Relaxed structures: WS2

Biaxial strain was applied to WS2 in the (0001) plane. Positive strain is tensile. The atoms and the rest of the lattice relaxed, so that the only stress is the imposed one.

WS2 (P63/mmc), relaxed in vdW-DF3-opt1 (Quantum ESPRESSO):
{"group": "P6_3/mmc", "cell": {"a": 3.163, "c": 12.332}, "sites": [["S", "4f", "1/3", "2/3", 0.6223], ["W", "2c", "1/3", "2/3", 0.25]]}

WS2 (P63/mmc), -2% biaxial strain in the (0001) plane, relaxed in r2SCAN+D3(BJ) (VASP):
{"group": "P6_3/mmc", "cell": {"a": 3.105, "c": 12.488}, "sites": [["S", "4f", "1/3", "2/3", 0.6232], ["W", "2c", "1/3", "2/3", 0.25]]}

WS2 (P63/mmc), -2% biaxial strain in the (0001) plane, relaxed in rev-vdW-DF2 (VASP):
{"group": "P6_3/mmc", "cell": {"a": 3.107, "c": 12.504}, "sites": [["S", "4f", "1/3", "2/3", 0.622], ["W", "2c", "1/3", "2/3", 0.25]]}

WS2 (P63/mmc), -2% biaxial strain in the (0001) plane, relaxed in vdW-DF3-opt1 (Quantum ESPRESSO):
{"group": "P6_3/mmc", "cell": {"a": 3.1, "c": 12.445}, "sites": [["S", "4f", "1/3", "2/3", 0.6216], ["W", "2c", "1/3", "2/3", 0.25]]}

WS2 (P63/mmc), -1% biaxial strain in the (0001) plane, relaxed in r2SCAN+D3(BJ) (VASP):
{"group": "P6_3/mmc", "cell": {"a": 3.137, "c": 12.442}, "sites": [["S", "4f", "1/3", "2/3", 0.6236], ["W", "2c", "1/3", "2/3", 0.25]]}

WS2 (P63/mmc), -1% biaxial strain in the (0001) plane, relaxed in rev-vdW-DF2 (VASP):
{"group": "P6_3/mmc", "cell": {"a": 3.138, "c": 12.451}, "sites": [["S", "4f", "1/3", "2/3", 0.6224], ["W", "2c", "1/3", "2/3", 0.25]]}

WS2 (P63/mmc), -1% biaxial strain in the (0001) plane, relaxed in vdW-DF3-opt1 (Quantum ESPRESSO):
{"group": "P6_3/mmc", "cell": {"a": 3.131, "c": 12.387}, "sites": [["S", "4f", "1/3", "2/3", 0.6219], ["W", "2c", "1/3", "2/3", 0.25]]}

WS2 (P63/mmc), +1% biaxial strain in the (0001) plane, relaxed in r2SCAN+D3(BJ) (VASP):
{"group": "P6_3/mmc", "cell": {"a": 3.201, "c": 12.352}, "sites": [["S", "4f", "1/3", "2/3", 0.6245], ["W", "2c", "1/3", "2/3", 0.25]]}

WS2 (P63/mmc), +1% biaxial strain in the (0001) plane, relaxed in rev-vdW-DF2 (VASP):
{"group": "P6_3/mmc", "cell": {"a": 3.202, "c": 12.348}, "sites": [["S", "4f", "1/3", "2/3", 0.6231], ["W", "2c", "1/3", "2/3", 0.25]]}

WS2 (P63/mmc), +1% biaxial strain in the (0001) plane, relaxed in vdW-DF3-opt1 (Quantum ESPRESSO):
{"group": "P6_3/mmc", "cell": {"a": 3.195, "c": 12.285}, "sites": [["S", "4f", "1/3", "2/3", 0.6227], ["W", "2c", "1/3", "2/3", 0.25]]}

WS2 (P63/mmc), +2% biaxial strain in the (0001) plane, relaxed in r2SCAN+D3(BJ) (VASP):
{"group": "P6_3/mmc", "cell": {"a": 3.232, "c": 12.308}, "sites": [["S", "4f", "1/3", "2/3", 0.6249], ["W", "2c", "1/3", "2/3", 0.25]]}

WS2 (P63/mmc), +2% biaxial strain in the (0001) plane, relaxed in rev-vdW-DF2 (VASP):
{"group": "P6_3/mmc", "cell": {"a": 3.233, "c": 12.3}, "sites": [["S", "4f", "1/3", "2/3", 0.6235], ["W", "2c", "1/3", "2/3", 0.25]]}

WS2 (P63/mmc), +2% biaxial strain in the (0001) plane, relaxed in vdW-DF3-opt1 (Quantum ESPRESSO):
{"group": "P6_3/mmc", "cell": {"a": 3.226, "c": 12.237}, "sites": [["S", "4f", "1/3", "2/3", 0.6231], ["W", "2c", "1/3", "2/3", 0.25]]}

WS2 (P63/mmc), +2% biaxial strain in the (0001) plane, other dimensions held, relaxed in r2SCAN+D3(BJ) (VASP):
{"group": "P6_3/mmc", "cell": {"a": 3.232, "c": 12.395}, "sites": [["S", "4f", "1/3", "2/3", 0.6257], ["W", "2c", "1/3", "2/3", 0.25]]}

WS2 (P63/mmc), +2% biaxial strain in the (0001) plane, other dimensions held, relaxed in rev-vdW-DF2 (VASP):
{"group": "P6_3/mmc", "cell": {"a": 3.233, "c": 12.398}, "sites": [["S", "4f", "1/3", "2/3", 0.6245], ["W", "2c", "1/3", "2/3", 0.25]]}

WS2 (P63/mmc), +2% biaxial strain in the (0001) plane, other dimensions held, relaxed in vdW-DF3-opt1 (Quantum ESPRESSO):
{"group": "P6_3/mmc", "cell": {"a": 3.226, "c": 12.332}, "sites": [["S", "4f", "1/3", "2/3", 0.624], ["W", "2c", "1/3", "2/3", 0.25]]}
